Computed properties of Nb3Se2S4 (P1)

This crystal was built from NbSe2 (R3m) by replacing 66.7% of the Se by S in an ordered pattern.

The geometry is from PBE+D3(BJ) (VASP, 450 eV cutoff).

Computing times, on virtual CPUs of a shared server
Method | k-points | One run
PBE+D3(BJ) (VASP) | 7×7×5 | 3.4 min on 4 CPUs
r2SCAN (VASP) | 7×7×5 | 5 min on 6 CPUs
One run is the wall time to compute the 9-atom cell from scratch, at fixed geometry with those k-points, plus any analysis of its bands, orbitals and charges, which differs between methods.

The density of states is a broadened average over interpolated bands, and can be 20% or more from the value at the Fermi level itself. The orbitals' densities at the program's own Fermi level add up to more than the PBE+D3(BJ) density of states. Two such values in three are over 10% too low, and some by half. The formation energy's elemental references include the S8 molecule. The k-mesh alone can make changes of about 3% in the density of states, so its trend here is hardly resolved.

The crystal is triclinic (P1). Its primitive cell in fractional coordinates:
a, b, c = 5.783, 5.78, 6.3 Å; α, β, γ = 97.63°, 99.11°, 119.97°
Se 0.2391 0.912 0.7108
Se 0.0928 0.4205 0.2852
S 0.5815 0.5855 0.7385
S 0.9169 0.2546 0.7464
S 0.7505 0.7461 0.2572
S 0.415 0.0769 0.2494
Nb 0.6654 0.995 0.997
Nb 0.9956 0.6657 0.9967
Nb 0.3362 0.3366 0.9979

Property | PBE+D3(BJ)
Formation energy (eV/atom) | −1.064
Volume per atom (Å³) | 19.39
Density of states within 0.4 eV of E_F (states/eV per atom) | 0.69

It has no band gap in PBE+D3(BJ), and the states at the Fermi level are mainly Nb d. The tight-binding model GFN1-xTB has no result, as it relaxes the crystal to another structure.